Crystal record: Ru4Ni3PdP4 (P-43m)

Ru4Ni3PdP4 was built from RuPdP (F-43m) by replacing 75% of the Pd by Ni in an ordered pattern.

Structure relaxed by r2SCAN in our DFT code. Relaxed separately: the hybrid HSE06 (our DFT code), PBEsol (our DFT code) and the machine-learned potential SevenNet-0.

Computing times, on virtual CPUs of a shared AMD EPYC server
Method | k-points | One run
r2SCAN (our DFT code) | 5×5×5 | 28 s on 1 CPU
PBEsol (our DFT code) | 5×5×5 | 20 s on 1 CPU
LAK (VASP) | 5×5×5 | not given
HSE06 (our DFT code) | 5×5×5 | 56 s on 4 CPUs
SevenNet-0 | n/a | under 1 s on 1 CPU
One run is the wall time to compute the 12-atom cell from scratch, at fixed geometry with those k-points, plus any analysis of its bands, orbitals and charges, which differs between methods.

The properties listed below are for a state with no moment on Ni. The formation energy's elemental references include orthorhombic P. HSE06 tends to make a metal's bands too wide and its moments too large, so a GGA is often nearer to measurement. The density of states is a broadened average over interpolated bands, and can be 20% or more from the value at the Fermi level itself.

Property | Method and value
Formation energy (eV/atom) | r2SCAN gives −0.560, HSE06 gives −0.626, PBEsol gives −0.558, SevenNet-0 gives −0.473
Volume per atom (Å³) | r2SCAN gives 13.15, HSE06 gives 12.94, PBEsol gives 13.00, SevenNet-0 gives 13.68
Bulk modulus (GPa) | HSE06 gives 248, PBEsol gives 242, SevenNet-0 gives 209
Density of states within 0.4 eV of E_F (states/eV per atom) | r2SCAN gives 0.51, HSE06 gives 0.39, PBEsol gives 0.53
Shear modulus (GPa) | HSE06 gives 102, PBEsol gives 96, SevenNet-0 gives 41
Debye temperature from elasticity (K) | HSE06 gives 488, PBEsol gives 473, SevenNet-0 gives 316

It has no band gap in r2SCAN. It has none in HSE06 either. With 7×7×7 k-points in place of 5×5×5, r2SCAN gives a density of states within 0.4 eV of E_F of 0.46 states/eV per atom.

At 0 K, r2SCAN finds no imaginary vibration at the zone centre. Its r2SCAN energy of mixing from RuPdP and RuNiP in the F-43m structure is +15 meV/atom.

The crystal is cubic, P-43m (No. 215), with a = 5.404 Å. Its sites are P 4e (0.255, 0.255, 0.255); Ru 3d (0, 0, 1/2), 1b (1/2, 1/2, 1/2); Ni 3c (0, 1/2, 1/2); Pd 1a (0, 0, 0).